Crystal record: Sr2Zn2In5Ga (Amm2)

Sr2Zn2In5Ga was derived from SrCuIn3 (I4mm) by replacing Cu by Zn, then replacing 16.7% of the In by Ga in an ordered pattern.

We optimised the atoms and lattice with plane-wave r2SCAN, keeping the symmetry. For comparison we relaxed it with PBEsol and the machine-learned potential PET-OMat-S.

Computing times, on virtual CPUs of a shared AMD EPYC server
Method | k-points | One run
r2SCAN | 6×5×6 | 1.8 min on 1 CPU
PBEsol | 6×5×6 | 64 s on 1 CPU
r2SCAN+SOC | 6×5×6 | 2.1 min on 2 CPUs
PET-OMat-S | n/a | under 1 s on 1 CPU
One run is the wall time to compute the 10-atom cell from scratch, at fixed geometry with those k-points, plus any analysis of its bands, orbitals and charges, which differs between methods.

r2SCAN: This metal's shear constants change too much with the k-mesh or smearing to give. The density of states is a broadened average over interpolated bands, and can be 20% or more from the value at the Fermi level itself.

Property | Method and value
Formation energy (eV/atom) | r2SCAN gives −0.425, PBEsol gives −0.350, PET-OMat-S gives −0.336
Volume per atom (Å³) | r2SCAN gives 24.94, PBEsol gives 24.31, PET-OMat-S gives 25.89
Bulk modulus (GPa) | r2SCAN gives 49, PBEsol gives 49, PET-OMat-S gives 40
Density of states within 0.4 eV of E_F (states/eV per atom) | r2SCAN gives 0.28, PBEsol gives 0.31
Shear modulus (GPa) | PBEsol gives 26, PET-OMat-S gives 21
Debye temperature from elasticity (K) | PBEsol gives 231, PET-OMat-S gives 208

It has no band gap in r2SCAN.

At 0 K, PBEsol finds no imaginary vibration at the zone centre.

The crystal is orthorhombic, Amm2 (No. 38), with a = 6.498 Å, b = 6.482 Å, c = 11.842 Å. Its sites are Zn 2b (1/2, 0, 0.8880), 2a (0, 0, 0.3981); Sr 2a (0, 0, 0.0029), 2b (1/2, 0, 0.5001); Ga 2a (0, 0, 0.6074); In 2b (1/2, 0, 0.1077), 8f (0.242, 0.255, 0.2588).